Crystal record: Hf2Zr4CB5 (P3m1)

This crystal was built from Hf2Zr4CN5 (P3m1; itself made from ZrN by substitution) by replacing N by B.

PBEsol: plane-wave DFT (VASP), gave the structure
SevenNet-0: machine-learned potential, relaxed for itself

Computing times, on virtual CPUs of a shared server
Method | k-points | One run
PBEsol (VASP) | 12×12×2 | 3.9 min on 2 CPUs
SevenNet-0 | n/a | under 1 s on 1 CPU
One run is the wall time to compute the 12-atom cell from scratch, at fixed geometry with those k-points, plus any analysis of its bands, orbitals and charges, which differs between methods.

The formation energy's elemental references include diamond-cubic C. The density of states is a broadened average over interpolated bands, and can be 20% or more from the value at the Fermi level itself.

The crystal is trigonal (P3m1). Its primitive cell in POSCAR format:
Hf2Zr4CB5
1.0
3.3807 0 0
-1.6903 2.9278 0
0 0 16.8163
C B Zr Hf
1 5 4 2
Direct
0.6667 0.3333 0.3323
0 0 0.0029
0.3333 0.6667 0.1704
0 0 0.4992
0.3333 0.6667 0.6626
0.6667 0.3333 0.8325
0.6667 0.3333 0.0878
0.3333 0.6667 0.4102
0 0 0.7472
0.3333 0.6667 0.9176
0 0 0.2575
0.6667 0.3333 0.58

Method | Formation energy (eV/atom) | Volume per atom (Å³) | Bulk modulus (GPa) | Density of states within 0.4 eV of E_F (states/eV per atom)
PBEsol | −0.505 | 13.87 | n/a | 0.51
SevenNet-0 | −0.473 | 14.21 | 164 | n/a

It has no band gap in PBEsol, and the states at the Fermi level are mainly Zr d and B p.

At 0 K, SevenNet-0 finds no imaginary vibration in a supercell of 48 atoms.